Relaxed structures: WMo2ReS8

Biaxial strain was applied to WMo2ReS8 in the (0001) plane. Positive strain is tensile. The atoms and the rest of the lattice relaxed, so that the only stress is the imposed one.

WMo2ReS8 (P3m1), +0.75% biaxial strain in the (0001) plane, spin-polarized, relaxed in PBE+D3(BJ) (GPAW):
{"group": "P3m1", "cell": {"a": 3.171, "c": 23.933}, "sites": [["Mo", "1a", 0, 0, 0.1233], ["Mo", "1c", "2/3", "1/3", 0.3745], ["Re", "1c", "2/3", "1/3", 0.8757], ["S", "1a", 0, 0, 0.3094], ["S", "1a", 0, 0, 0.4396], ["S", "1a", 0, 0, 0.8116], ["S", "1a", 0, 0, 0.94], ["S", "1c", "2/3", "1/3", 0.058], ["S", "1c", "2/3", "1/3", 0.1884], ["S", "1c", "2/3", "1/3", 0.5609], ["S", "1c", "2/3", "1/3", 0.6921], ["W", "1a", 0, 0, 0.6265]]}

WMo2ReS8 (P3m1), +1.5% biaxial strain in the (0001) plane, spin-polarized, relaxed in PBE+D3(BJ) (GPAW):
{"group": "P3m1", "cell": {"a": 3.195, "c": 23.857}, "sites": [["Mo", "1a", 0, 0, 0.1231], ["Mo", "1c", "2/3", "1/3", 0.3745], ["Re", "1c", "2/3", "1/3", 0.8756], ["S", "1a", 0, 0, 0.3095], ["S", "1a", 0, 0, 0.4395], ["S", "1a", 0, 0, 0.8121], ["S", "1a", 0, 0, 0.9394], ["S", "1c", "2/3", "1/3", 0.058], ["S", "1c", "2/3", "1/3", 0.1882], ["S", "1c", "2/3", "1/3", 0.5612], ["S", "1c", "2/3", "1/3", 0.6921], ["W", "1a", 0, 0, 0.6267]]}

WMo2ReS8 (P3m1), +2.25% biaxial strain in the (0001) plane, spin-polarized, relaxed in PBE+D3(BJ) (GPAW):
{"group": "P3m1", "cell": {"a": 3.218, "c": 23.798}, "sites": [["Mo", "1a", 0, 0, 0.1231], ["Mo", "1c", "2/3", "1/3", 0.3745], ["Re", "1c", "2/3", "1/3", 0.8756], ["S", "1a", 0, 0, 0.3097], ["S", "1a", 0, 0, 0.4393], ["S", "1a", 0, 0, 0.8127], ["S", "1a", 0, 0, 0.9387], ["S", "1c", "2/3", "1/3", 0.0582], ["S", "1c", "2/3", "1/3", 0.1879], ["S", "1c", "2/3", "1/3", 0.5615], ["S", "1c", "2/3", "1/3", 0.692], ["W", "1a", 0, 0, 0.6268]]}

WMo2ReS8 (P3m1), +2.25% biaxial strain in the (0001) plane, other dimensions held, spin-polarized, relaxed in PBE+D3(BJ) (GPAW):
{"group": "P3m1", "cell": {"a": 3.218, "c": 24.014}, "sites": [["Mo", "1a", 0, 0, 0.123], ["Mo", "1c", "2/3", "1/3", 0.3746], ["Re", "1c", "2/3", "1/3", 0.8756], ["S", "1a", 0, 0, 0.3103], ["S", "1a", 0, 0, 0.4389], ["S", "1a", 0, 0, 0.8131], ["S", "1a", 0, 0, 0.9381], ["S", "1c", "2/3", "1/3", 0.0587], ["S", "1c", "2/3", "1/3", 0.1873], ["S", "1c", "2/3", "1/3", 0.5621], ["S", "1c", "2/3", "1/3", 0.6915], ["W", "1a", 0, 0, 0.6268]]}
